Zr4CdC3 (P63/mmc)

Zr4CdC3 was modelled from Ti4GaC3 (P63/mmc) by replacing Ga by Cd, then replacing Ti by Zr.

VASP relaxed the cell in r2SCAN, with PBE PAW potentials (C, Zr_sv, Cd), a 520 eV cutoff, Gaussian smearing of 0.1 eV. A copy was also relaxed with PBEsol (VASP) and the machine-learned potential PET-OMAD-S.

Computing times, on virtual CPUs of a shared AMD EPYC server
Method | k-points | One run
r2SCAN (VASP) | 13×13×2 | not given
r2SCAN (GPAW) | 13×13×2 | 11 min on 8 CPUs
PBEsol (VASP) | 13×13×2 | not given
PET-OMAD-S | n/a | under 1 s on 1 CPU
One run is the wall time to compute the 16-atom cell from scratch, at fixed geometry with those k-points, plus any analysis of its bands, orbitals and charges, which differs between methods.

The formation energy's elemental references include diamond-cubic C. The density of states is a broadened average over interpolated bands, and can be 20% or more from the value at the Fermi level itself.

The crystal is hexagonal (P63/mmc). Its primitive cell in extended XYZ format, in Å:
16
Lattice="1.6745 -2.9003 0 1.6745 2.9003 0 0 0 25.9892" pbc="T T T"
C 0 0 0
C 0 0 12.995
C 1.674 0.967 15.783
C 1.674 -0.967 10.206
C 1.674 -0.967 2.789
C 1.674 0.967 23.2
Zr 0 0 3.94
Zr 0 0 22.049
Zr 0 0 16.935
Zr 0 0 9.054
Zr 1.674 0.967 1.311
Zr 1.674 -0.967 24.678
Zr 1.674 -0.967 14.306
Zr 1.674 0.967 11.683
Cd 1.674 0.967 6.497
Cd 1.674 -0.967 19.492

Property | r2SCAN | PBEsol | PET-OMAD-S
Formation energy (eV/atom) | −0.894 | −0.787 | −0.790
Volume per atom (Å³) | 15.78 | 15.34 | 15.37
Bulk modulus (GPa) | n/a | n/a | 126
Density of states within 0.4 eV of E_F (states/eV per atom) | 0.35 | 0.40 | n/a

It has no band gap in r2SCAN, and the states at the Fermi level are mainly Zr d.

At 0 K, PET-OMAD-S finds no imaginary vibration in a supercell of 64 atoms.